Computed properties of MgCd2Pd3Zn2 (Immm)

This crystal was derived from Mg3Pd3Zn2 (Immm) by replacing 66.7% of the Mg by Cd in an ordered pattern.

Method
The DFT code relaxed the cell in r2SCAN, with the DFT code's soft PAW datasets, plane waves to 500 eV, Gaussian smearing of 0.1 eV. A copy was also relaxed with the hybrid HISS and PBEsol.

Computing times, on virtual CPUs of a shared AMD EPYC server
Method | k-points | One run
r2SCAN | 10×10×10 | 2.5 min on 1 CPU
PBEsol | 10×10×10 | 1.8 min on 1 CPU
HISS | 8×8×8 | 45 s on 12 CPUs
One run is the wall time to compute the 8-atom cell from scratch, at fixed geometry with those k-points, plus any analysis of its bands, orbitals and charges, which differs between methods.

HISS tends to make a metal's bands too wide and its moments too large, so a GGA is often nearer to measurement. HISS is a doubly range-separated hybrid on PBE, with exact exchange only at middle range. The density of states is a broadened average over interpolated bands, and can be 20% or more from the value at the Fermi level itself.

Structure
The crystal is orthorhombic (Immm). Its primitive cell in POSCAR format:
MgCd2Pd3Zn2
1.0
-3.7197 0 0
0 4.1203 0
1.8598 -2.0602 -8.344
Mg Cd Zn Pd
1 2 2 3
Direct
0 0 0
0.1246 0.6246 0.2493
0.8754 0.3754 0.7507
0.7492 0.7492 0.4984
0.2508 0.2508 0.5016
0.5 0.5 0
0.3635 0.8635 0.727
0.6365 0.1365 0.273

Stability
At 0 K, r2SCAN finds no imaginary vibration at the zone centre.

Properties
Formation energy (eV/atom): r2SCAN gives −0.439, PBEsol gives −0.429
Volume per atom (Å³): r2SCAN gives 15.99, HISS gives 16.16, PBEsol gives 15.65
Bulk modulus (GPa): PBEsol gives 119
Density of states within 0.4 eV of E_F (states/eV per atom): r2SCAN gives 0.26, HISS gives 0.22, PBEsol gives 0.27
Shear modulus (GPa): PBEsol gives 42
Debye temperature from elasticity (K): PBEsol gives 286

It has no band gap in r2SCAN. It has none in HISS either.